Monoclinic MgZrSi2O7 from first principles

MgZrSi2O7 was built from CaZrSi2O7 (C2) by replacing Ca by Mg.

The geometry is from HSE06 (VASP, 520 eV cutoff) under symmetry constraints. Single-point runs followed with G0W0@HSE06 (VASP). Values from r2SCAN (VASP) follow a separate relaxation.

Computing times, on virtual CPUs of a shared AMD EPYC server
Method | k-points | One run
HSE06 (VASP) | 3×3×3 | 5.6 min on 16 CPUs
r2SCAN (VASP) | 5×5×6 | 4.9 min on 1 CPU
MS2 (VASP) | 5×5×6 | 8.8 min on 1 CPU
DD-r2SCANH (VASP) | 3×3×3 | 6.4 min on 8 CPUs
G0W0@HSE06 (VASP) | 2×2×3 | 11 min on 16 CPUs
evGW0@PBEsol (VASP) | 2×2×3 | 8.1 min on 16 CPUs
G0W0+BSE (VASP) | 5×5×5 | 14 min on 16 CPUs
One run is the wall time to compute the 11-atom cell from scratch, at fixed geometry with those k-points, plus any analysis of its bands, orbitals and charges, which differs between methods. One run of DD-r2SCANH (VASP) leaves out the run for its permittivity. Semilocal runs correct the energies, forces and stresses of HSE06 (VASP) for a coarse k-mesh, and a single run's time leaves them out. The time of a method with +BSE in its name includes its semilocal bands and screening, but not the run whose gap it borrows.

The G0W0@HSE06 gap is rough, as its basis and k-mesh aren't fully converged. The HSE06 k-mesh is coarse, which can put its gap about 0.05 eV off.

The crystal is monoclinic, C2 (No. 5), with a = 6.502 Å, b = 8.460 Å, c = 4.718 Å, β = 103.4°. Its sites are O 4c (0.240, 0.160, 0.708), 4c (0.276, 0.345, 0.285), 2a (0, 0.016, 0), 4c (0.395, 0.001, 0.218); Si 4c (0.278, 0.505, 0.093); Mg 2b (0, 0.311, 1/2); Zr 2b (0, 0.689, 1/2). Mg has 6 O at 2.08 to 2.28 Å; Zr has 6 O at 2.05 to 2.16 Å; Si has 4 O at 1.61 to 1.63 Å.

Property | HSE06 | G0W0@HSE06 | r2SCAN
Band gap (eV) | 6.39 | 7.63 | 5.09
Formation energy (eV/atom) | −3.150 | n/a | −3.274
Volume per atom (Å³) | 11.48 | n/a | 11.47
Harmonic-mean electron mass (m_e) | 1.200 | n/a | 1.502
Harmonic-mean hole mass (m_e) | 2.38 | n/a | 2.50

In HSE06 the gap is direct; the valence edge is mainly O p; the conduction edge is mainly Zr d. The self-consistent evGW0@PBEsol in the program VASP gives a band gap of 7.47 eV. HLE16 in the program VASP disagrees on the harmonic-mean hole mass, giving 3.43 m_e. Excitons were added by the Bethe-Salpeter equation (G0W0+BSE, in VASP), on PBEsol bands moved rigidly to the gap of G0W0@HSE06. In tests, such excitons' binding energies lay up to 35% above those of published calculations. The ions are held still. In a polar crystal their screening weakens the real binding, at times severalfold if it is well under 1 eV. The equation's k-mesh and limited bands can put its refractive index 5% off, or 10% near the absorption edge. Too narrow a borrowed gap puts the excitons too low by as much, and an index too high. In G0W0+BSE, the lowest direct exciton's binding energy is 1.24 eV, the lowest bright exciton's energy is 6.39 eV and the mean refractive index at 589 nm is 1.78. The binding energy counts from the smallest direct gap, and that exciton is bright.

At 0 K, the machine-learned potential MACE-MPA-0 finds no imaginary vibration at the zone centre.